Relaxed structures: Al5GaN6

The amount of C in Al5GaN6 was varied, by putting it in place of one N atom (site 2 of 3) in cells of 36 and 12 atoms. In each cell the atoms and the lattice relaxed.

C substituting for N (site 2 of 3) in Al5GaN6 (P31m), 5.56% C, spin-polarized, relaxed in PBE (VASP):
{"group": "R3", "cell": {"a": 9.484, "c": 15.147}, "sites": [["Al", "3a", 0, 0, 0.1083], ["Al", "3a", 0, 0, 0.444], ["Al", "3a", 0, 0, 0.7734], ["Al", "9b", 0.0005, 0.3339, 0.1105], ["Al", "9b", 0.105, 0.5514, 0.6094], ["Al", "9b", 0.1092, 0.2207, 0.2766], ["Al", "9b", 0.11, 0.2223, 0.6092], ["C", "3a", 0, 0, 0.908], ["Ga", "9b", 0, 0.6671, 0.444], ["N", "3a", 0, 0, 0.2359], ["N", "3a", 0, 0, 0.5706], ["N", "9b", 0.0002, 0.6637, 0.9079], ["N", "9b", 0.0003, 0.3364, 0.9032], ["N", "9b", 0.1048, 0.2188, 0.4033], ["N", "9b", 0.1054, 0.2201, 0.7361], ["N", "9b", 0.1058, 0.2205, 0.0698]]}

C substituting for N (site 2 of 3) in Al5GaN6 (P31m), 16.7% C, spin-polarized, relaxed in PBE (VASP):
12
Lattice="0 -5.0784 0 5.5169 0 0 2.7584 0 4.7778" pbc="T T T"
Al 3.648 -2.519 0.03
N 1.839 -1.911 0
Al 1.839 0 0
N 0.958 -4.452 1.574
Al 0.908 -2.519 1.551
N 4.597 -1.98 1.593
Ga 4.597 -0.002 1.593
Al 1.839 -4.991 3.185
N 3.675 -4.452 3.228
Al 3.719 -2.519 3.196
C 1.839 -1.945 3.185
N 6.401 -4.452 4.754
